Relaxed structures: In4GaP3As2

Films of In4GaP3As2 with (100) faces were cut to different thicknesses. Each has the bulk's composition, and bare surfaces. Indices refer to the conventional cell of the ordered crystal (Imm2). The in-plane lattice was held at the bulk's, and all atoms relaxed.

The (100) surface of In4GaP3As2 (Imm2), 4.1 Å film, relaxed in r2SCAN (VASP):
20
Lattice="5.881 0 0 0 20.8957 0 0 0 15.0737" pbc="T T F"
As 1.729 4.255 6.072
As 1.729 16.641 6.072
P 1.52 0 6.225
P 1.74 8.53 6.485
P 1.74 12.366 6.485
In 2.708 2.044 7.082
In 2.708 18.851 7.082
In 2.735 6.349 7.294
In 2.735 14.547 7.294
Ga 2.711 10.448 7.379
Ga 5.651 0 7.694
In 5.675 4.099 7.78
In 5.675 16.797 7.78
In 5.648 8.404 7.992
In 5.648 12.492 7.992
P 4.68 1.918 8.589
P 4.68 18.978 8.589
P 4.461 10.448 8.849
As 4.67 6.193 9.002
As 4.67 14.703 9.002

The (100) surface of In4GaP3As2 (Imm2), 4.1 Å film, relaxed in PBEsol (VASP):
20
Lattice="5.8577 0 0 0 20.8169 0 0 0 15.0737" pbc="T T F"
As 1.727 4.243 6.061
As 1.727 16.574 6.061
P 1.52 0 6.196
P 1.733 8.5 6.477
P 1.733 12.317 6.477
In 2.694 2.036 7.086
In 2.694 18.781 7.086
In 2.718 6.327 7.311
In 2.718 14.49 7.311
Ga 2.7 10.408 7.4
Ga 5.629 0 7.673
In 5.647 4.082 7.762
In 5.647 16.735 7.762
In 5.623 8.373 7.988
In 5.623 12.444 7.988
P 4.662 1.909 8.596
P 4.662 18.908 8.596
P 4.449 10.408 8.878
As 4.656 6.166 9.012
As 4.656 14.651 9.012

The (100) surface of In4GaP3As2 (Imm2), 6.2 Å film, relaxed in r2SCAN (VASP):
30
Lattice="5.881 0 0 0 20.8957 0 0 0 17.1475" pbc="T T F"
As 1.453 4.183 6.142
As 1.453 16.713 6.142
P 1.517 8.563 6.31
P 1.517 12.333 6.31
P 1.338 0 6.438
In 2.769 2.041 6.848
In 2.704 6.386 6.792
In 2.704 14.51 6.792
In 2.769 18.855 6.848
Ga 2.704 10.448 6.951
Ga 0.234 0 8.574
P 4.675 1.953 8.574
In 0.271 4.081 8.574
As 4.645 6.271 8.574
In 0.231 8.477 8.574
P 4.43 10.448 8.574
In 0.231 12.419 8.574
As 4.645 14.625 8.574
In 0.271 16.815 8.574
P 4.675 18.943 8.574
Ga 2.704 10.448 10.197
In 2.769 2.041 10.3
In 2.769 18.855 10.3
In 2.704 6.386 10.356
In 2.704 14.51 10.356
P 1.338 0 10.71
P 1.517 8.563 10.837
P 1.517 12.333 10.837
As 1.453 4.183 11.005
As 1.453 16.713 11.005

The (100) surface of In4GaP3As2 (Imm2), 6.2 Å film, relaxed in PBEsol (VASP):
30
Lattice="5.8577 0 0 0 20.8169 0 0 0 17.1475" pbc="T T F"
As 1.435 4.166 6.14
As 1.435 16.651 6.14
P 1.505 8.534 6.304
P 1.505 12.283 6.304
P 1.318 0 6.431
In 2.685 6.362 6.815
In 2.685 14.455 6.815
In 2.749 2.031 6.87
In 2.749 18.786 6.87
Ga 2.7 10.408 6.967
Ga 0.247 0 8.574
P 4.661 1.942 8.574
In 0.285 4.056 8.574
As 4.641 6.248 8.574
In 0.256 8.45 8.574
P 4.433 10.408 8.574
In 0.256 12.367 8.574
As 4.641 14.569 8.574
In 0.285 16.76 8.574
P 4.661 18.874 8.574
Ga 2.7 10.408 10.181
In 2.749 2.031 10.277
In 2.685 6.362 10.333
In 2.685 14.455 10.333
In 2.749 18.786 10.277
P 1.318 0 10.716
P 1.505 8.534 10.843
P 1.505 12.283 10.843
As 1.435 4.166 11.008
As 1.435 16.651 11.008

The (100) surface of In4GaP3As2 (Imm2), 8.3 Å film, relaxed in r2SCAN (VASP):
40
Lattice="5.881 0 0 0 20.8957 0 0 0 19.2212" pbc="T T F"
As 1.47 4.195 6.064
As 1.47 16.7 6.064
P 1.535 8.585 6.347
P 1.535 12.311 6.347
P 1.305 0 6.403
In 2.686 2.043 6.926
In 2.642 6.384 6.914
In 2.642 14.512 6.914
In 2.686 18.852 6.926
Ga 2.691 10.448 7.117
Ga 0.117 0 8.442
In 0.135 4.081 8.359
In 0.135 16.815 8.359
In 0.155 8.473 8.498
In 0.155 12.422 8.498
P 4.6 1.942 8.574
As 4.582 6.278 8.641
As 4.582 14.618 8.641
P 4.6 18.953 8.574
P 4.387 10.448 8.73
P 1.447 0 10.491
As 1.641 4.17 10.58
P 1.659 8.505 10.647
P 1.659 12.39 10.647
As 1.641 16.726 10.58
In 3.096 1.975 10.723
In 3.096 18.921 10.723
Ga 3.058 10.448 10.779
In 3.075 6.367 10.862
In 3.075 14.529 10.862
Ga 5.631 0 12.104
In 5.582 4.064 12.307
In 5.627 8.405 12.295
In 5.627 12.491 12.295
In 5.582 16.832 12.307
P 4.245 10.448 12.818
P 4.475 1.863 12.874
P 4.475 19.033 12.874
As 4.41 6.252 13.157
As 4.41 14.643 13.157

The (100) surface of In4GaP3As2 (Imm2), 8.3 Å film, relaxed in PBEsol (VASP):
40
Lattice="5.8577 0 0 0 20.8169 0 0 0 19.2212" pbc="T T F"
As 1.461 4.177 6.066
As 1.461 16.64 6.066
P 1.522 8.557 6.346
P 1.522 12.26 6.346
P 1.294 0 6.398
In 2.617 6.361 6.944
In 2.617 14.455 6.944
In 2.668 2.035 6.96
In 2.668 18.782 6.96
Ga 2.679 10.408 7.146
Ga 0.124 0 8.442
In 0.14 4.061 8.361
In 0.14 16.756 8.361
In 0.164 8.443 8.501
In 0.164 12.374 8.501
P 4.587 1.934 8.586
P 4.587 18.883 8.586
As 4.569 6.253 8.651
P 4.38 10.408 8.746
As 4.569 14.564 8.651
P 1.452 0 10.475
As 1.64 4.155 10.57
P 1.659 8.475 10.635
P 1.659 12.342 10.635
As 1.64 16.662 10.57
In 3.093 1.966 10.72
In 3.093 18.851 10.72
Ga 3.053 10.408 10.779
In 3.069 6.348 10.86
In 3.069 14.469 10.86
Ga 5.608 0 12.075
In 5.546 4.047 12.277
In 5.597 8.374 12.261
In 5.597 12.443 12.261
In 5.546 16.77 12.277
P 4.223 10.408 12.823
P 4.451 1.851 12.875
P 4.451 18.966 12.875
As 4.389 6.231 13.155
As 4.389 14.586 13.155
